Relaxed structures: CsHg2

The amount of Sn in CsHg2 was varied, by putting it in place of one Hg atom in cells of 24 and 6 atoms. In each cell the atoms and the lattice relaxed.

CsHg2 (Fd-3m), relaxed in revPBE (GPAW):
{"group": "Fd-3m", "origin": 2, "cell": {"a": 10.185}, "sites": [["Cs", "8b", 0.125, 0.125, 0.625], ["Hg", "16c", 0, 0, 0]]}

CsHg2 (Fd-3m), relaxed in PBEsol (SIESTA):
{"group": "Fd-3m", "origin": 2, "cell": {"a": 8.842}, "sites": [["Cs", "8b", 0.125, 0.125, 0.625], ["Hg", "16c", 0, 0, 0]]}

Sn substituting for Hg in CsHg2 (Fd-3m), 6.25% Sn, relaxed in r2SCAN (VASP):
{"group": "R-3m", "cell": {"a": 13.505, "c": 16.485}, "sites": [["Cs", "6c", 0, 0, 0.3685], ["Cs", "18h", 0.0049, 0.5024, 0.3768], ["Hg", "9e", 0, 0.5, 0], ["Hg", "18g", 0, 0.2475, 0.5], ["Hg", "18h", 0.0838, 0.1676, 0.1553], ["Sn", "3a", 0, 0, 0]]}

Sn substituting for Hg in CsHg2 (Fd-3m), 6.25% Sn, relaxed in PBE (VASP):
{"group": "R-3m", "cell": {"a": 13.837, "c": 16.797}, "sites": [["Cs", "6c", 0, 0, 0.3683], ["Cs", "18h", 0.0033, 0.5017, 0.3767], ["Hg", "9e", 0, 0.5, 0], ["Hg", "18g", 0, 0.2475, 0.5], ["Hg", "18h", 0.0842, 0.1684, 0.154], ["Sn", "3a", 0, 0, 0]]}

Sn substituting for Hg in CsHg2 (Fd-3m), 6.25% Sn, relaxed in PBEsol (SIESTA):
{"group": "R-3m", "cell": {"a": 12.774, "c": 15.04}, "sites": [["Cs", "6c", 0, 0, 0.3639], ["Cs", "18h", 0.0076, 0.5038, 0.3789], ["Hg", "9e", 0, 0.5, 0], ["Hg", "18g", 0, 0.2424, 0.5], ["Hg", "18h", 0.0921, 0.1842, 0.1593], ["Sn", "3a", 0, 0, 0]]}

Sn substituting for Hg in CsHg2 (Fd-3m), 25% Sn, relaxed in r2SCAN (VASP):
{"group": "R-3m", "cell": {"a": 6.978, "c": 14.979}, "sites": [["Cs", "6c", 0, 0, 0.1257], ["Hg", "9e", 0, 0.5, 0], ["Sn", "3b", 0, 0, 0.5]]}

Sn substituting for Hg in CsHg2 (Fd-3m), 25% Sn, relaxed in PBE (VASP):
{"group": "R-3m", "cell": {"a": 7.12, "c": 15.165}, "sites": [["Cs", "6c", 0, 0, 0.3733], ["Hg", "9d", 0, 0.5, 0.5], ["Sn", "3a", 0, 0, 0]]}

Sn substituting for Hg in CsHg2 (Fd-3m), 25% Sn, relaxed in revPBE (GPAW):
{"group": "R-3m", "cell": {"a": 7.315, "c": 15.499}, "sites": [["Cs", "6c", 0, 0, 0.3723], ["Hg", "9d", 0, 0.5, 0.5], ["Sn", "3a", 0, 0, 0]]}

Sn substituting for Hg in CsHg2 (Fd-3m), 25% Sn, relaxed in PBEsol (SIESTA):
{"group": "R-3m", "cell": {"a": 6.648, "c": 14.508}, "sites": [["Cs", "6c", 0, 0, 0.3761], ["Hg", "9d", 0, 0.5, 0.5], ["Sn", "3a", 0, 0, 0]]}
